Relaxed structures: Ti3TaNb

The outermost plane of Nb on both faces of a (110) film of Ti3TaNb was replaced by Sc, V or Hf. The film has 30 atoms in its cell. They relaxed, at the in-plane lattice that an earlier step gave it.

A (110) film of Ti3TaNb, about 10 Å thick (on the ordered crystal's own axes), relaxed in PBEsol:
30
Lattice="6.4538 0.0175 0 -1.8049 8.205 0 0 0 22.0294" pbc="T T F"
Ti 1.533 6.83 6.78
Nb 4.748 6.834 6.754
Ti 4.792 3.9 7.275
Ta 1.547 3.856 7.393
Ti 4.997 0.656 7.718
Ti 1.542 0.661 7.752
Ta 3.15 5.717 8.539
Ti -0.107 5.773 8.568
Ti 3.222 2.485 9.046
Nb -0.082 2.625 9.034
Ti 1.503 7.772 9.625
Nb 4.696 7.66 9.698
Ta 1.557 4.392 10.354
Ti 4.756 4.403 10.411
Ti 1.525 1.301 11.035
Ti 4.936 1.326 10.995
Ti -0.1 6.429 11.618
Ta 3.099 6.44 11.675
Nb -0.04 3.172 12.331
Ti 3.153 3.06 12.404
Ti 3.239 0.141 12.984
Nb -1.715 8.189 12.995
Ta 1.506 5.114 13.49
Ti 4.764 5.059 13.461
Ti 1.464 1.971 14.312
Ti 4.919 1.966 14.277
Ta 3.109 6.976 14.636
Ti -0.136 6.932 14.754
Ti 3.123 4.001 15.249
Nb -0.092 3.998 15.276

A (110) film of Ti3TaNb, about 10 Å thick (on the ordered crystal's own axes), with Sc for the outermost Nb, relaxed in PBEsol:
30
Lattice="6.4538 0.0175 0 -1.8049 8.205 0 0 0 21.519" pbc="T T F"
Sc 4.725 6.923 6.223
Ti 1.525 6.895 6.599
Ti 4.767 3.811 7.091
Ta 1.586 3.859 7.135
Ti 1.762 0.772 7.595
Ti 4.796 0.763 7.59
Ti -0.099 5.726 8.304
Ta 3.161 5.677 8.278
Nb -0.021 2.61 8.774
Ti 3.199 2.602 8.983
Nb 4.72 7.665 9.343
Ti 1.489 7.713 9.459
Ta 1.514 4.419 10.144
Ti 4.803 4.431 10.173
Ti 1.467 1.303 10.764
Ti 4.994 1.324 10.755
Ti -0.147 6.401 11.346
Ta 3.142 6.413 11.375
Ti 3.167 3.119 12.06
Nb -0.064 3.167 12.176
Ti 3.262 0.024 12.536
Nb 0.028 0 12.745
Ti 4.755 5.105 13.215
Ta 1.495 5.155 13.241
Ti 1.665 1.863 13.929
Ti 4.699 1.854 13.924
Ti -0.111 7.021 14.428
Ta 3.07 6.973 14.384
Ti 3.131 3.937 14.92
Sc -0.069 3.909 15.296

A (110) film of Ti3TaNb, about 10 Å thick (on the ordered crystal's own axes), with V for the outermost Nb, spin-polarized, relaxed in PBEsol:
30
Lattice="6.4538 0.0175 0 -1.8049 8.205 0 0 0 21.519" pbc="T T F"
Ti 1.526 6.837 6.537
V 4.767 6.843 6.648
Ti 4.794 3.904 7.033
Ta 1.544 3.868 7.132
Ti 1.543 0.647 7.534
Ti 5.004 0.648 7.503
Ta 3.15 5.717 8.278
Ti -0.106 5.774 8.314
Ti 3.224 2.497 8.784
Nb -0.07 2.627 8.782
Ti 1.501 7.762 9.355
Nb 4.694 7.664 9.458
Ta 1.562 4.392 10.105
Ti 4.753 4.4 10.157
Ti 4.908 1.313 10.748
Ti 1.553 1.314 10.771
Ti -0.097 6.432 11.362
Ta 3.094 6.44 11.414
Nb -0.038 3.168 12.061
Ti 3.155 3.07 12.164
Ti 3.237 0.13 12.735
Nb -1.727 8.187 12.736
Ta 1.506 5.115 13.241
Ti 4.762 5.057 13.205
Ti 1.457 1.979 14.016
Ti 4.918 1.98 13.985
Ta 3.112 6.964 14.387
Ti -0.138 6.928 14.486
V -0.11 3.989 14.871
Ti 3.13 3.994 14.982

A (110) film of Ti3TaNb, about 10 Å thick (on the ordered crystal's own axes), with Hf for the outermost Nb, relaxed in PBEsol:
30
Lattice="6.4538 0.0175 0 -1.8049 8.205 0 0 0 21.519" pbc="T T F"
Hf 4.737 6.899 6.349
Ti 1.541 6.905 6.562
Ta 1.557 3.859 7.129
Ti 4.784 3.867 7.061
Ti 1.616 0.75 7.56
Ti 4.933 0.737 7.556
Ti -0.078 5.747 8.311
Ta 3.137 5.687 8.273
Nb -0.05 2.634 8.795
Ti 3.211 2.558 8.883
Nb 4.72 7.658 9.375
Ti 1.49 7.751 9.411
Ta 1.545 4.402 10.125
Ti 4.773 4.422 10.174
Ti 4.959 1.32 10.736
Ti 1.502 1.307 10.783
Ti -0.117 6.41 11.345
Ta 3.112 6.43 11.394
Ti 3.166 3.081 12.108
Nb -0.064 3.174 12.144
Ti 3.249 0.069 12.636
Nb -1.748 8.181 12.724
Ta 1.519 5.145 13.246
Ti 4.734 5.085 13.208
Ti 1.528 1.89 13.963
Ti 4.845 1.877 13.959
Ta 3.099 6.973 14.39
Ti -0.128 6.965 14.458
Ti 3.115 3.927 14.957
Hf -0.081 3.933 15.17
